Relaxed structures: SrHfO3

Films of SrHfO3 with (100) faces were cut to different thicknesses. Each has the bulk's composition, and bare surfaces. The in-plane lattice was held at the bulk's, and all atoms relaxed.

The (100) surface of SrHfO3 (I4/mcm), 5.8 Å film, relaxed in PBE (VASP):
20
Lattice="5.7784 0 0 0 8.3253 0 0 0 18.1578" pbc="T T F"
O 1.359 0 6.702
O 4.42 4.163 6.702
Sr 0 2.081 7.263
Sr 0 6.244 7.263
Hf 2.696 0 8.092
Hf 3.082 4.163 8.092
O 4.756 0 8.23
O 2.889 2.081 8.19
O 1.022 4.163 8.23
O 2.889 6.244 8.19
O 1.867 0 9.928
O 3.911 4.163 9.928
O 0 2.081 9.968
O 0 6.244 9.968
Hf 5.585 0 10.066
Hf 0.193 4.163 10.066
Sr 2.889 2.081 10.895
Sr 2.889 6.244 10.895
O 4.248 0 11.456
O 1.531 4.163 11.456

The (100) surface of SrHfO3 (I4/mcm), 8.7 Å film, relaxed in PBE (VASP):
30
Lattice="5.7784 0 0 0 8.3253 0 0 0 21.0521" pbc="T T F"
O 1.104 0 6.66
O 4.675 4.163 6.66
Sr 0 2.081 7.538
Sr 0 6.244 7.538
O 2.889 2.081 7.707
O 2.889 6.244 7.707
Hf 2.701 0 7.75
Hf 3.077 4.163 7.75
O 4.674 0 8.721
O 1.104 4.163 8.721
O 1.797 0 9.49
O 3.982 4.163 9.49
Hf 0 0 10.526
O 0 2.081 10.526
Sr 2.889 2.081 10.526
Hf 0 4.163 10.526
O 0 6.244 10.526
Sr 2.889 6.244 10.526
O 3.982 0 11.562
O 1.797 4.163 11.562
O 1.104 0 12.331
O 4.674 4.163 12.331
Hf 3.077 0 13.302
O 2.889 2.081 13.345
Hf 2.701 4.163 13.302
O 2.889 6.244 13.345
Sr 0 2.081 13.514
Sr 0 6.244 13.514
O 4.675 0 14.392
O 1.104 4.163 14.392

The (100) surface of SrHfO3 (I4/mcm), 11.6 Å film, relaxed in PBE (VASP):
40
Lattice="5.7784 0 0 0 8.3253 0 0 0 23.9463" pbc="T T F"
O 1.095 0 6.659
O 4.684 4.163 6.659
Sr 0 2.081 7.508
Sr 0 6.244 7.508
O 2.889 2.081 7.709
O 2.889 6.244 7.709
Hf 2.68 0 7.772
Hf 3.098 4.163 7.772
O 4.664 0 8.707
O 1.114 4.163 8.707
O 1.78 0 9.506
O 3.999 4.163 9.506
Hf 5.701 0 10.495
O 0 2.081 10.544
Hf 0.078 4.163 10.495
O 0 6.244 10.544
Sr 2.889 2.081 10.599
Sr 2.889 6.244 10.599
O 4.014 0 11.673
O 1.765 4.163 11.673
O 1.124 0 12.274
O 4.654 4.163 12.274
Sr 0 2.081 13.347
Sr 0 6.244 13.347
O 2.889 2.081 13.402
O 2.889 6.244 13.402
Hf 2.811 0 13.452
Hf 2.967 4.163 13.452
O 4.669 0 14.441
O 1.11 4.163 14.441
O 1.775 0 15.239
O 4.004 4.163 15.239
Hf 5.57 0 16.174
O 0 2.081 16.238
Hf 0.209 4.163 16.174
O 0 6.244 16.238
Sr 2.889 2.081 16.439
Sr 2.889 6.244 16.439
O 3.984 0 17.288
O 1.795 4.163 17.288
